Trigonal La3In2Si from first principles

La3In2Si was modelled from La3In2Ga (P-3m1) by replacing Ga by Si.

The DFT code relaxed the cell in r2SCAN, with the DFT code's soft PAW datasets, plane waves to 500 eV, Gaussian smearing of 0.1 eV. A copy was also relaxed with the hybrid HSE06.

Computing times, on virtual CPUs of a shared AMD EPYC server
Method | k-points | One run
r2SCAN | 8×8×6 | 48 s on 1 CPU
r2SCAN+SOC | 8×8×6 | 57 s on 2 CPUs
HSE06 | 7×7×5 | 48 s on 4 CPUs
One run is the wall time to compute the 6-atom cell from scratch, at fixed geometry with those k-points, plus any analysis of its bands, orbitals and charges, which differs between methods.

The plasma energy is the unscreened one, from the bands' slopes on the Fermi surface, which was sampled on a fine grid of its own, and not on the k-mesh. It is not the plasmon's energy, which is shifted by transitions between bands. Among metals that have been measured, Drude fits to optical data mostly come within 10% of such values for simple and noble metals. They are up to about 40% lower for transition metals and their compounds, and lower still for strongly correlated ones. The mean over directions is a root mean square. The product ρλ of resistivity and mean free path follows from the Fermi surface alone, which was sampled on a fine grid of its own, and not on the k-mesh. It assumes one mean free path λ for all electrons, and gives neither ρ nor λ by itself. The smaller it is, the less resistivity a thin film's or wire's surfaces add. As a guide to real films it is rough: among metals that have been measured, fits to resistivity against thickness match it for some, and are larger for most, at times tenfold. The mean over directions is a harmonic one. HSE06 tends to make a metal's bands too wide and its moments too large, so a GGA is often nearer to measurement.

The crystal is trigonal (P-3m1). Its primitive cell in fractional coordinates:
a, b, c = 5.433, 5.433, 6.784 Å; α, β, γ = 90°, 90°, 120°
Si 0 0 0.5
In 0.3333 0.6667 0.8718
In 0.6667 0.3333 0.1282
La 0 0 0
La 0.3333 0.6667 0.3794
La 0.6667 0.3333 0.6206

Method | Formation energy (eV/atom) | Volume per atom (Å³) | Drude plasma energy (mean over directions), in eV | Resistivity times mean free path, ρλ (mean over directions), in 10⁻¹⁶ Ω m²
r2SCAN | −0.609 | 28.91 | 3.00 | 28.2
HSE06 | −0.594 | 28.76 | n/a | n/a

It has no band gap in r2SCAN. It has none in HSE06 either.

At 0 K, HSE06 finds no imaginary vibration at the zone centre.